Relaxed structures: Ta2TiC3

A uniaxial stress strained Ta2TiC3 along [0001]. Positive strain is tensile. Indices refer to the conventional cell of the ordered crystal (P-3m1). On the cubic axes of the simpler crystal in which Ti and Ta aren't told apart, [0001] is of the type <111>. The atoms and the rest of the lattice relaxed, so that the only stress is the imposed one.

Ta2TiC3 (P-3m1), -3% uniaxial strain along [0001], relaxed in PBEsol (VASP):
{"group": "P-3m1", "cell": {"a": 3.139, "c": 7.368}, "sites": [["C", "1b", 0, 0, 0.5], ["C", "2d", "1/3", "2/3", 0.838], ["Ta", "2d", "1/3", "2/3", 0.328], ["Ti", "1a", 0, 0, 0]]}

Ta2TiC3 (P-3m1), -1.5% uniaxial strain along [0001], relaxed in PBEsol (VASP):
{"group": "P-3m1", "cell": {"a": 3.127, "c": 7.482}, "sites": [["C", "1b", 0, 0, 0.5], ["C", "2d", "1/3", "2/3", 0.8378], ["Ta", "2d", "1/3", "2/3", 0.3285], ["Ti", "1a", 0, 0, 0]]}

Ta2TiC3 (P-3m1), +1.5% uniaxial strain along [0001], relaxed in PBEsol (VASP):
{"group": "P-3m1", "cell": {"a": 3.104, "c": 7.71}, "sites": [["C", "1b", 0, 0, 0.5], ["C", "2d", "1/3", "2/3", 0.8373], ["Ta", "2d", "1/3", "2/3", 0.3292], ["Ti", "1a", 0, 0, 0]]}

Ta2TiC3 (P-3m1), +3% uniaxial strain along [0001], relaxed in PBEsol (VASP):
{"group": "P-3m1", "cell": {"a": 3.093, "c": 7.824}, "sites": [["C", "1b", 0, 0, 0.5], ["C", "2d", "1/3", "2/3", 0.8371], ["Ta", "2d", "1/3", "2/3", 0.3294], ["Ti", "1a", 0, 0, 0]]}

Ta2TiC3 (P-3m1), +3% uniaxial strain along [0001], other dimensions held, relaxed in PBEsol (VASP):
{"group": "P-3m1", "cell": {"a": 3.115, "c": 7.824}, "sites": [["C", "1b", 0, 0, 0.5], ["C", "2d", "1/3", "2/3", 0.8366], ["Ta", "2d", "1/3", "2/3", 0.3295], ["Ti", "1a", 0, 0, 0]]}
